Relaxed structures: Ta3Mo

One point defect at a time was put into Ta3Mo: Mo vacancy; Ta vacancy (site 1 of 2); Ta vacancy (site 2 of 2). The perfect cell has 36 atoms. Its lattice was held, and the atoms relaxed.

A neutral Mo vacancy in Ta3Mo (Immm), 36-atom cell, relaxed in r2SCAN:
{"group": "Immm", "cell": {"a": 9.247, "b": 9.724, "c": 13.903}, "sites": [["Mo", "4g", 0, 0.3336, 0], ["Mo", "4i", 0, 0, 0.333], ["Mo", "8l", 0, 0.3328, 0.334], ["Ta", "2b", 0, 0.5, 0.5], ["Ta", "4f", 0.2397, 0.5, 0], ["Ta", "4h", 0, 0.1679, 0.5], ["Ta", "4j", 0, 0.5, 0.1668], ["Ta", "8l", 0, 0.1617, 0.1638], ["Ta", "8m", 0.2364, 0.5, 0.3305], ["Ta", "8n", 0.2308, 0.1611, 0], ["Ta", "16o", 0.2389, 0.1686, 0.3344]]}

A neutral Mo vacancy in Ta3Mo (Immm), 36-atom cell, relaxed in PBEsol:
{"group": "Immm", "cell": {"a": 9.187, "b": 9.659, "c": 13.791}, "sites": [["Mo", "4g", 0, 0.3339, 0], ["Mo", "4i", 0, 0, 0.3328], ["Mo", "8l", 0, 0.3325, 0.3342], ["Ta", "2b", 0, 0.5, 0.5], ["Ta", "4f", 0.2412, 0.5, 0], ["Ta", "4h", 0, 0.1679, 0.5], ["Ta", "4j", 0, 0.5, "1/6"], ["Ta", "8l", 0, 0.1621, 0.1636], ["Ta", "8m", 0.2381, 0.5, 0.3308], ["Ta", "8n", 0.2327, 0.1616, 0], ["Ta", "16o", 0.2404, 0.1683, 0.3342]]}

A neutral Ta vacancy (site 1 of 2) in Ta3Mo (Immm), 36-atom cell, relaxed in r2SCAN (doubtful: the result may have an error that comes from the set-up or the analysis):
{"group": "Immm", "cell": {"a": 9.247, "b": 9.724, "c": 13.903}, "sites": [["Mo", "2a", 0, 0, 0], ["Mo", "4g", 0, 0.3327, 0], ["Mo", "4i", 0, 0, 0.3324], ["Mo", "8l", 0, 0.3346, 0.3331], ["Ta", "4f", 0.2385, 0.5, 0], ["Ta", "4h", 0, 0.162, 0.5], ["Ta", "4j", 0, 0.5, 0.1654], ["Ta", "8l", 0, 0.1671, 0.1632], ["Ta", "8m", 0.2397, 0.5, 0.3315], ["Ta", "8n", 0.2472, 0.1607, 0], ["Ta", "16o", 0.2383, 0.1688, 0.334]]}

A neutral Ta vacancy (site 1 of 2) in Ta3Mo (Immm), 36-atom cell, relaxed in PBEsol (doubtful: the result may have an error that comes from the set-up or the analysis):
{"group": "Immm", "cell": {"a": 9.187, "b": 9.659, "c": 13.791}, "sites": [["Mo", "2a", 0, 0, 0], ["Mo", "4g", 0, 0.3327, 0], ["Mo", "4i", 0, 0, 0.3323], ["Mo", "8l", 0, 0.3345, 0.3335], ["Ta", "4f", 0.2396, 0.5, 0], ["Ta", "4h", 0, 0.1628, 0.5], ["Ta", "4j", 0, 0.5, 0.1657], ["Ta", "8l", 0, 0.1673, 0.1632], ["Ta", "8m", 0.2406, 0.5, 0.3317], ["Ta", "8n", 0.2488, 0.1608, 0], ["Ta", "16o", 0.2396, 0.1685, 0.3338]]}

A neutral Ta vacancy (site 2 of 2) in Ta3Mo (Immm), 36-atom cell, relaxed in r2SCAN (doubtful: the result may have an error that comes from the set-up or the analysis):
{"group": "Imm2", "cell": {"a": 9.724, "b": 13.903, "c": 9.247}, "sites": [["Mo", "2a", 0, 0, 0.4961], ["Mo", "4c", 0.1647, 0.5, 0.0023], ["Mo", "4d", 0, 0.332, 0.5044], ["Mo", "8e", 0.168, 0.1667, 0], ["Ta", "2a", 0, 0, 0.0039], ["Ta", "2b", 0, 0.5, 0.7632], ["Ta", "4c", 0.1613, 0.5, 0.4964], ["Ta", "4c", 0.1646, 0, 0.7381], ["Ta", "4c", 0.1674, 0, 0.2597], ["Ta", "4d", 0, 0.166, 0.7597], ["Ta", "4d", 0, 0.1691, 0.2384], ["Ta", "4d", 0, 0.333, 0.9958], ["Ta", "8e", 0.1593, 0.3407, 0.2636], ["Ta", "8e", 0.1683, 0.3325, 0.7392], ["Ta", "8e", 0.1686, 0.1662, 0.4991]]}

A neutral Ta vacancy (site 2 of 2) in Ta3Mo (Immm), 36-atom cell, relaxed in PBEsol (doubtful: the result may have an error that comes from the set-up or the analysis):
{"group": "Imm2", "cell": {"a": 9.659, "b": 13.791, "c": 9.187}, "sites": [["Mo", "2a", 0, 0, 0.4967], ["Mo", "4c", 0.1645, 0.5, 0.0026], ["Mo", "4d", 0, 0.3321, 0.504], ["Mo", "8e", 0.1679, 0.1668, 0.0002], ["Ta", "2a", 0, 0, 0.0035], ["Ta", "2b", 0, 0.5, 0.7614], ["Ta", "4c", 0.1612, 0.5, 0.4959], ["Ta", "4c", 0.1647, 0, 0.7394], ["Ta", "4c", 0.1673, 0, 0.2587], ["Ta", "4d", 0, 0.1663, 0.7588], ["Ta", "4d", 0, 0.1689, 0.2398], ["Ta", "4d", 0, 0.333, 0.9963], ["Ta", "8e", 0.1598, 0.3404, 0.2618], ["Ta", "8e", 0.1683, 0.3329, 0.7406], ["Ta", "8e", 0.1685, 0.1665, 0.4992]]}
